Relaxed structures: BaTiO3

Films of BaTiO3 with (001) faces were cut to different thicknesses. Each has the bulk's composition, and bare surfaces. Indices refer to the conventional cell of the ordered crystal (C2/m). The in-plane lattice was held at the bulk's, and all atoms relaxed.

The (001) surface of BaTiO3 (C2/m), 6.0 Å film, relaxed in HSE06:
10
Lattice="3.8377 0 0 -1.9188 7.039 0 0 0 18.0841" pbc="T T F"
O 1.919 1.257 6.662
Ba 1.919 3.744 7.41
O 0 5.381 7.727
Ti 1.919 0.226 8.006
O 0 0.179 8.679
O 1.919 1.686 9.405
Ti 0 1.639 10.078
O 0 3.522 10.357
Ba 1.919 5.159 10.675
O 0 0.608 11.422

The (001) surface of BaTiO3 (C2/m), 6.0 Å film, relaxed in PBEsol:
10
Lattice="3.7899 0 0 -1.8949 7.0396 0 0 0 18.0841" pbc="T T F"
O 1.895 1.247 6.658
Ba 1.895 3.68 7.487
O 0 5.354 7.777
Ti 1.895 0.205 8.011
O 0 0.166 8.697
O 1.895 1.699 9.387
Ti 0 1.66 10.073
O 0 3.55 10.307
Ba 1.895 5.224 10.597
O 0 0.618 11.426

The (001) surface of BaTiO3 (C2/m), 6.0 Å film, relaxed in r2SCAN:
10
Lattice="3.8364 0 0 -1.9182 7.122 0 0 0 18.0841" pbc="T T F"
O 1.918 1.257 6.656
Ba 1.918 3.727 7.491
O 0 5.443 7.818
Ti 1.918 0.221 8.015
O 0 0.193 8.679
O 1.918 1.693 9.405
Ti 0 1.666 10.07
O 0 3.565 10.266
Ba 1.918 5.281 10.593
O 0 0.629 11.428

The (001) surface of BaTiO3 (C2/m), 6.0 Å film, relaxed in r2SCAN+D3(BJ)-ATM:
10
Lattice="3.8275 0 0 -1.9138 7.1105 0 0 0 18.0841" pbc="T T F"
O 1.914 1.251 6.655
Ba 1.914 3.72 7.49
O 0 5.431 7.816
Ti 1.914 0.218 8.014
O 0 0.189 8.682
O 1.914 1.694 9.402
Ti 0 1.666 10.07
O 0 3.563 10.268
Ba 1.914 5.274 10.594
O 0 0.632 11.429

The (001) surface of BaTiO3 (C2/m), 12.1 Å film, relaxed in HSE06:
20
Lattice="3.8377 0 0 -1.9188 7.039 0 0 0 24.1112" pbc="T T F"
O 1.919 1.391 6.714
Ba 1.919 3.865 7.417
O 0 5.502 7.389
Ti 1.919 0.211 7.928
O 0 0.122 8.67
O 1.919 1.473 9.552
O 0 3.459 9.753
Ti 0 1.65 9.93
Ba 1.919 5.187 10.82
O 0 0.983 11.594
O 0 5.333 12.517
Ba 1.919 1.129 13.291
Ti 0 4.666 14.181
O 0 2.856 14.358
O 1.919 4.843 14.559
O 0 6.194 15.442
Ti 1.919 6.105 16.184
O 0 0.813 16.722
Ba 1.919 2.451 16.694
O 1.919 4.925 17.397

The (001) surface of BaTiO3 (C2/m), 18.1 Å film, relaxed in HSE06:
30
Lattice="3.8377 0 0 -1.9188 7.039 0 0 0 30.1383" pbc="T T F"
O 1.919 1.458 6.648
Ba 1.919 3.93 7.375
O 0 5.57 7.361
Ti 1.919 0.292 7.874
O 0 0.206 8.616
O 1.919 1.58 9.471
O 0 3.553 9.754
Ti 0 1.731 9.884
Ba 1.919 5.284 10.752
O 0 1.011 11.516
O 0 5.488 12.506
Ba 1.919 1.195 13.276
O 0 2.897 14.029
Ti 0 4.657 14.084
O 1.919 4.798 14.563
O 0 5.969 15.575
O 0 0.832 16.11
Ti 1.919 6.11 16.054
Ba 1.919 2.534 16.862
O 1.919 5.279 17.632
O 0 2.718 18.623
Ba 0 5.483 19.387
Ti 0 1.997 20.254
O 0 0.176 20.384
O 1.919 2.148 20.667
O 0 3.522 21.522
Ti 1.919 3.437 22.265
O 1.919 5.197 22.777
Ba 0 6.837 22.763
O 1.919 2.27 23.491

The (001) surface of BaTiO3 (C2/m), 18.1 Å film, relaxed in PBEsol:
30
Lattice="3.7899 0 0 -1.8949 7.0396 0 0 0 30.1383" pbc="T T F"
O 1.895 1.309 6.704
Ba 1.895 3.741 7.515
O 0 5.413 7.458
Ti 1.895 0.144 7.949
O 0 0.067 8.721
O 1.895 1.521 9.496
O 0 3.477 9.818
Ti 0 1.642 9.955
Ba 1.895 5.218 10.764
O 0 0.91 11.586
O 0 5.432 12.514
Ba 1.895 1.113 13.348
O 0 2.836 14.017
Ti 0 4.608 14.095
O 1.895 4.701 14.661
O 0 6.067 15.477
Ti 1.895 6.16 16.044
O 0 0.892 16.121
Ba 1.895 2.616 16.79
O 1.895 5.337 17.624
O 0 2.818 18.553
Ba 0 5.55 19.374
Ti 0 2.087 20.184
O 0 0.252 20.32
O 1.895 2.208 20.643
O 0 3.662 21.417
Ti 1.895 3.585 22.19
Ba 0 7.028 22.623
O 1.895 5.355 22.68
O 1.895 2.42 23.434

The (001) surface of BaTiO3 (C2/m), 18.1 Å film, relaxed in r2SCAN:
30
Lattice="3.8364 0 0 -1.9182 7.122 0 0 0 30.1383" pbc="T T F"
O 1.918 1.329 6.713
Ba 1.918 3.803 7.502
O 0 5.509 7.52
Ti 1.918 0.174 7.968
O 0 0.112 8.712
O 1.918 1.519 9.536
O 0 3.489 9.801
Ti 0 1.66 9.965
Ba 1.918 5.286 10.76
O 0 0.94 11.605
O 0 5.497 12.507
Ba 1.918 1.14 13.366
O 0 2.912 14.083
Ti 0 4.685 14.099
O 1.918 4.812 14.608
O 0 6.083 15.531
Ti 1.918 6.209 16.04
O 0 0.86 16.055
Ba 1.918 2.633 16.772
O 1.918 5.397 17.631
O 0 2.832 18.533
Ba 0 5.609 19.378
Ti 0 2.113 20.173
O 0 0.283 20.338
O 1.918 2.254 20.602
O 0 3.66 21.426
Ti 1.918 3.599 22.17
O 1.918 5.386 22.618
Ba 0 7.091 22.636
O 1.918 2.444 23.425

The (001) surface of BaTiO3 (C2/m), 18.1 Å film, relaxed in r2SCAN+D3(BJ)-ATM:
30
Lattice="3.8275 0 0 -1.9138 7.1105 0 0 0 30.1383" pbc="T T F"
O 1.914 1.325 6.737
Ba 1.914 3.793 7.533
O 0 5.498 7.549
Ti 1.914 0.174 7.994
O 0 0.113 8.738
O 1.914 1.524 9.556
O 0 3.49 9.829
Ti 0 1.661 9.991
Ba 1.914 5.279 10.773
O 0 0.935 11.626
O 0 5.493 12.515
Ba 1.914 1.132 13.383
O 0 2.904 14.085
Ti 0 4.675 14.101
O 1.914 4.798 14.612
O 0 6.078 15.526
Ti 1.914 6.201 16.037
O 0 0.863 16.053
Ba 1.914 2.634 16.756
O 1.914 5.384 17.623
O 0 2.831 18.513
Ba 0 5.598 19.365
Ti 0 2.105 20.147
O 0 0.277 20.31
O 1.914 2.242 20.582
O 0 3.653 21.4
Ti 1.914 3.592 22.145
O 1.914 5.379 22.589
Ba 0 7.083 22.606
O 1.914 2.441 23.402
